Crystal record: Ir3Co5Ni2 (P3m1)

The starting structure is that of Co (P6_3/mmc), with 3/10 of the Co replaced by Ir and 1/5 of the Co replaced by Ni in one ordered arrangement.

How was it computed?
Structure relaxed by PBEsol in the program VASP. Also run on that structure: r2SCAN (VASP) and rMS-RPBEl (VASP). Relaxed separately: the machine-learned potential MACE-MPA-0.

Computing times, on virtual CPUs of a shared Intel Xeon server
Method | k-points | One run
PBEsol (VASP) | 14×14×2 | 3.3 min on 6 CPUs
r2SCAN (VASP) | 14×14×2 | 10 min on 6 CPUs
rMS-RPBEl (VASP) | 14×14×2 | 12 min on 6 CPUs
MACE-MPA-0 | n/a | under 1 s on 1 CPU
One run is the wall time to compute the 10-atom cell from scratch, at fixed geometry with those k-points, plus any analysis of its bands, orbitals and charges, which differs between methods.

rMS-RPBEl is a regularised meta-GGA “made simple”, meant for molecules on metals. The density of states is a broadened average over interpolated bands, and can be 20% or more from the value at the Fermi level itself. The spins were started parallel, and another order may lie lower.

Where are the atoms?
Trigonal, P3m1 (No. 156), with a = 2.599 Å, c = 20.228 Å
Co 1a (0, 0, 0.2435), 1a (0, 0, 0.6579), 1b (1/3, 2/3, 0.7513), 1a (0, 0, 0.8471), 1b (1/3, 2/3, 0.9408)
Ni 1b (1/3, 2/3, 0.1488), 1b (1/3, 2/3, 0.5628)
Ir 1a (0, 0, 0.0435), 1b (1/3, 2/3, 0.3459), 1a (0, 0, 0.4583)

What is known of its stability?
At 0 K, MACE-MPA-0 finds no imaginary vibration at the zone centre. In PBEsol it is unstable against its elements.

What does the calculation predict?
Property | Method and value
Formation energy (eV/atom) | PBEsol gives 0.092, MACE-MPA-0 gives 0.078
Bulk modulus (GPa) | MACE-MPA-0 gives 251
Density of states within 0.4 eV of E_F (states/eV per atom) | PBEsol gives 1.21, r2SCAN gives 1.00, rMS-RPBEl gives 1.07

r2SCAN-L in the program VASP has no result, as it failed a test of convergence.